Relaxed structures: W2MoSi6

A uniaxial stress strained W2MoSi6 along [001]. Positive strain is tensile. Indices refer to the conventional cell of the ordered crystal (C222). On the hexagonal axes of the simpler crystal in which Mo and W aren't told apart, [001] is of the type <0001>. The atoms and the rest of the lattice relaxed, so that the only stress is the imposed one.

W2MoSi6 (C222), -0.5% uniaxial strain along [001], relaxed in PBEsol (GPAW):
{"group": "C222", "cell": {"a": 4.586, "b": 7.952, "c": 6.564}, "sites": [["Mo", "2c", 0, 0.5, 0.5], ["Si", "4h", 0, 0.1632, 0.5], ["Si", "8l", 0.2467, 0.0818, 0.1674], ["W", "4k", 0.25, 0.25, 0.8331]]}

W2MoSi6 (C222), -1% uniaxial strain along [001], relaxed in PBEsol (GPAW):
{"group": "C222", "cell": {"a": 4.592, "b": 7.963, "c": 6.531}, "sites": [["Mo", "2c", 0, 0.5, 0.5], ["Si", "4h", 0, 0.1631, 0.5], ["Si", "8l", 0.2466, 0.0817, 0.1674], ["W", "4k", 0.25, 0.25, 0.8331]]}

W2MoSi6 (C222), -1.5% uniaxial strain along [001], relaxed in PBEsol (GPAW):
{"group": "C222", "cell": {"a": 4.599, "b": 7.975, "c": 6.498}, "sites": [["Mo", "2c", 0, 0.5, 0.5], ["Si", "4h", 0, 0.163, 0.5], ["Si", "8l", 0.2465, 0.0817, 0.1674], ["W", "4k", 0.25, 0.25, 0.8331]]}

W2MoSi6 (C222), -1.5% uniaxial strain along [001], other dimensions held, relaxed in PBEsol (GPAW):
{"group": "C222", "cell": {"a": 4.58, "b": 7.941, "c": 6.498}, "sites": [["Mo", "2c", 0, 0.5, 0.5], ["Si", "4h", 0, 0.163, 0.5], ["Si", "8l", 0.2465, 0.0817, 0.1674], ["W", "4k", 0.25, 0.25, 0.8331]]}
